Relaxed structures: Mg2SnO4

In Mg2SnO4, one Sn atom in 4 was replaced by Al, Ga or In. All runs used one cell of 28 atoms, in which the atoms and the lattice relaxed.

Al substituting for Sn in Mg2SnO4 (Imma), 1 in 4, spin-polarized, relaxed in PBE:
{"group": "P2/m", "cell": {"a": 6.205, "b": 6.028, "c": 8.677, "beta": 90.27}, "sites": [["Al", "1b", 0, 0.5, 0], ["Mg", "2m", 0.247, 0, 0.8705], ["Mg", "2n", 0.2497, 0.5, 0.6418], ["Mg", "4o", 0.2465, 0.252, 0.244], ["O", "2m", 0.0152, 0, 0.2637], ["O", "2m", 0.4837, 0, 0.2619], ["O", "2n", 0.0079, 0.5, 0.2207], ["O", "2n", 0.4791, 0.5, 0.2368], ["O", "4o", 0.2363, 0.2754, 0.003], ["O", "4o", 0.2487, 0.2378, 0.4939], ["Sn", "1c", 0, 0, 0.5], ["Sn", "1e", 0.5, 0.5, 0], ["Sn", "1g", 0.5, 0, 0.5]]}

Ga substituting for Sn in Mg2SnO4 (Imma), 1 in 4, spin-polarized, relaxed in PBE:
{"group": "P2/m", "cell": {"a": 6.247, "b": 6.033, "c": 8.711, "beta": 90.32}, "sites": [["Ga", "1b", 0, 0.5, 0], ["Mg", "2m", 0.2496, 0, 0.8694], ["Mg", "2n", 0.2494, 0.5, 0.6395], ["Mg", "4o", 0.2455, 0.2522, 0.2444], ["O", "2m", 0.0139, 0, 0.2639], ["O", "2m", 0.4836, 0, 0.2633], ["O", "2n", 0.0108, 0.5, 0.2288], ["O", "2n", 0.4812, 0.5, 0.2381], ["O", "4o", 0.246, 0.2695, 0.0051], ["O", "4o", 0.2491, 0.2362, 0.4936], ["Sn", "1c", 0, 0, 0.5], ["Sn", "1e", 0.5, 0.5, 0], ["Sn", "1g", 0.5, 0, 0.5]]}

In substituting for Sn in Mg2SnO4 (Imma), 1 in 4, spin-polarized, relaxed in PBE:
{"group": "P2/m", "cell": {"a": 6.318, "b": 6.115, "c": 8.717, "beta": 90.24}, "sites": [["In", "1b", 0, 0.5, 0], ["Mg", "2m", 0.2539, 0, 0.8649], ["Mg", "2n", 0.2514, 0.5, 0.635], ["Mg", "4o", 0.2519, 0.25, 0.248], ["O", "2m", 0.0155, 0, 0.2638], ["O", "2m", 0.4823, 0, 0.2655], ["O", "2n", 0.0205, 0.5, 0.2462], ["O", "2n", 0.4834, 0.5, 0.2379], ["O", "4o", 0.25, 0.233, 0.495], ["O", "4o", 0.2587, 0.2612, 0.0063], ["Sn", "1c", 0, 0, 0.5], ["Sn", "1e", 0.5, 0.5, 0], ["Sn", "1g", 0.5, 0, 0.5]]}
